Relaxed structures: Sc2Au3Ag

In Sc2Au3Ag, every Sc atom was replaced by Ti, Zr or Hf. Each began in the structure of Sc2Au3Ag, and the atoms and the lattice relaxed within its symmetry.

Sc2Au3Ag (P4mm), relaxed in PBEsol:
{"group": "P4mm", "cell": {"a": 3.509, "c": 8.707}, "sites": [["Ag", "1a", 0, 0, 0.6668], ["Au", "1a", 0, 0, 0.3388], ["Au", "1b", 0.5, 0.5, 0.1603], ["Au", "1b", 0.5, 0.5, 0.8314], ["Sc", "1a", 0, 0, 0.0001], ["Sc", "1b", 0.5, 0.5, 0.4922]]}

Hf2Au3Ag (P4mm), relaxed in r2SCAN:
{"group": "P4mm", "cell": {"a": 3.551, "c": 8.734}, "sites": [["Ag", "1a", 0, 0, 0.6697], ["Au", "1a", 0, 0, 0.3338], ["Au", "1b", 0.5, 0.5, 0.1641], ["Au", "1b", 0.5, 0.5, 0.8277], ["Hf", "1a", 0, 0, 0.0001], ["Hf", "1b", 0.5, 0.5, 0.4943]]}

Ti2Au3Ag (P4mm), held on the lattice of Sc2Au3Ag, spin-polarized, relaxed in PBEsol:
{"group": "P4mm", "cell": {"a": 3.509, "c": 8.707}, "sites": [["Ag", "1a", 0, 0, 0.6666], ["Au", "1a", 0, 0, 0.3364], ["Au", "1b", 0.5, 0.5, 0.1623], ["Au", "1b", 0.5, 0.5, 0.832], ["Ti", "1a", 0, 0, 0.0006], ["Ti", "1b", 0.5, 0.5, 0.4918]]}
